Relaxed structures: MgZr6Al

The Mg and Al atoms of MgZr6Al were arranged in different patterns on the sites that they share. All patterns used one cell of 24 atoms with 6 of these sites, and the atoms and the lattice relaxed.

MgZr6Al (Cmmm), P4/mmm order, relaxed in r2SCAN (VASP):
{"group": "Cmmm", "cell": {"a": 6.259, "b": 6.267, "c": 8.839}, "sites": [["Al", "2d", 0, 0, 0.5], ["Mg", "2a", 0, 0, 0], ["Zr", "2b", 0, 0.5, 0], ["Zr", "2c", 0, 0.5, 0.5], ["Zr", "8m", 0.25, 0.25, 0.2575]]}

MgZr6Al (Cmmm), P4/mmm order, relaxed in PBEsol (VASP):
{"group": "Cmmm", "cell": {"a": 6.191, "b": 6.196, "c": 8.734}, "sites": [["Al", "2d", 0, 0, 0.5], ["Mg", "2a", 0, 0, 0], ["Zr", "2b", 0, 0.5, 0], ["Zr", "2c", 0, 0.5, 0.5], ["Zr", "8m", 0.25, 0.25, 0.257]]}

MgZr6Al (Cmmm), Cmmm order, relaxed in PBEsol (VASP):
{"group": "Cmmm", "cell": {"a": 6.176, "b": 18.555, "c": 8.761}, "sites": [["Al", "2a", 0, 0, 0], ["Al", "4j", 0, 0.3355, 0.5], ["Mg", "2d", 0, 0, 0.5], ["Mg", "4i", 0, 0.3308, 0], ["Zr", "2b", 0, 0.5, 0], ["Zr", "2c", 0, 0.5, 0.5], ["Zr", "4i", 0, 0.1633, 0], ["Zr", "4j", 0, 0.1691, 0.5], ["Zr", "8m", 0.25, 0.25, 0.2586], ["Zr", "16r", 0.2497, 0.4166, 0.2492]]}

MgZr6Al (Amm2), relaxed in PBEsol (VASP):
{"group": "Amm2", "cell": {"a": 8.755, "b": 6.179, "c": 18.567}, "sites": [["Al", "2a", 0, 0, 0.6676], ["Al", "2b", 0.5, 0, 0.3336], ["Al", "2b", 0.5, 0, 0.6653], ["Mg", "2a", 0, 0, 0.3338], ["Mg", "2a", 0, 0, 0.9987], ["Mg", "2b", 0.5, 0, 0.0009], ["Zr", "2a", 0, 0, 0.1665], ["Zr", "2a", 0, 0, 0.503], ["Zr", "2a", 0, 0, 0.8306], ["Zr", "2b", 0.5, 0, 0.1692], ["Zr", "2b", 0.5, 0, 0.4999], ["Zr", "2b", 0.5, 0, 0.8306], ["Zr", "8f", 0.2493, 0.2448, 0.5858], ["Zr", "8f", 0.2538, 0.2473, 0.4154], ["Zr", "8f", 0.2539, 0.2475, 0.7488]]}
